Relaxed structures: Zr2N2O

In Zr2N2O, every Zr atom was replaced by Ti or Hf. Each began in the structure of Zr2N2O, and the atoms and the lattice relaxed within its symmetry.

Ti2N2O (C2/m), relaxed in r2SCAN (VASP):
{"group": "C2/m", "cell": {"a": 13.153, "b": 3.022, "c": 7.61, "beta": 100.63}, "sites": [["N", "4i", 0.0395, 0, 0.6572], ["N", "4i", 0.1227, 0.5, 0.2857], ["N", "4i", 0.1723, 0.5, 0.9624], ["O", "2a", 0, 0, 0], ["O", "4i", 0.2133, 0.5, 0.6203], ["Ti", "4i", 0.0293, 0.5, 0.808], ["Ti", "4i", 0.1309, 0, 0.4707], ["Ti", "4i", 0.1972, 0, 0.1306]]}

Ti2N2O (C2/m), relaxed in PBEsol (VASP):
{"group": "C2/m", "cell": {"a": 13.037, "b": 3.005, "c": 7.574, "beta": 100.62}, "sites": [["N", "4i", 0.0381, 0, 0.6555], ["N", "4i", 0.1238, 0.5, 0.2841], ["N", "4i", 0.1721, 0.5, 0.9613], ["O", "2a", 0, 0, 0], ["O", "4i", 0.2129, 0.5, 0.6201], ["Ti", "4i", 0.0294, 0.5, 0.8078], ["Ti", "4i", 0.1306, 0, 0.4691], ["Ti", "4i", 0.1967, 0, 0.1303]]}

Hf2N2O (C2/m), relaxed in r2SCAN (VASP):
{"group": "C2/m", "cell": {"a": 13.593, "b": 3.239, "c": 8.124, "beta": 100.36}, "sites": [["Hf", "4i", 0.031, 0.5, 0.8085], ["Hf", "4i", 0.13, 0, 0.4748], ["Hf", "4i", 0.1951, 0, 0.1316], ["N", "4i", 0.0364, 0, 0.6568], ["N", "4i", 0.126, 0.5, 0.2853], ["N", "4i", 0.172, 0.5, 0.9638], ["O", "2a", 0, 0, 0], ["O", "4i", 0.211, 0.5, 0.6171]]}

Hf2N2O (C2/m), relaxed in PBEsol (VASP):
{"group": "C2/m", "cell": {"a": 13.507, "b": 3.231, "c": 8.102, "beta": 100.35}, "sites": [["Hf", "4i", 0.0309, 0.5, 0.8085], ["Hf", "4i", 0.1299, 0, 0.4743], ["Hf", "4i", 0.1948, 0, 0.1317], ["N", "4i", 0.0354, 0, 0.656], ["N", "4i", 0.1269, 0.5, 0.285], ["N", "4i", 0.1719, 0.5, 0.9638], ["O", "2a", 0, 0, 0], ["O", "4i", 0.2107, 0.5, 0.6173]]}

Ti2N2O (C2/m), held on the lattice of Zr2N2O, relaxed in r2SCAN (VASP):
{"group": "C2/m", "cell": {"a": 13.685, "b": 3.298, "c": 8.237, "beta": 100.35}, "sites": [["N", "4i", 0.0722, 0, 0.687], ["N", "4i", 0.0967, 0.5, 0.3543], ["N", "4i", 0.1769, 0.5, 0.9932], ["O", "2a", 0, 0, 0], ["O", "4i", 0.2413, 0.5, 0.6419], ["Ti", "4i", 0.0318, 0.5, 0.7917], ["Ti", "4i", 0.1358, 0, 0.4834], ["Ti", "4i", 0.2081, 0, 0.1201]]}

Ti2N2O (C2/m), held on the lattice of Zr2N2O, relaxed in PBEsol (VASP):
{"group": "C2/m", "cell": {"a": 13.562, "b": 3.282, "c": 8.197, "beta": 100.32}, "sites": [["N", "4i", 0.0612, 0, 0.675], ["N", "4i", 0.1033, 0.5, 0.3374], ["N", "4i", 0.1762, 0.5, 0.9877], ["O", "2a", 0, 0, 0], ["O", "4i", 0.237, 0.5, 0.6412], ["Ti", "4i", 0.0303, 0.5, 0.7918], ["Ti", "4i", 0.1315, 0, 0.4719], ["Ti", "4i", 0.2062, 0, 0.1202]]}
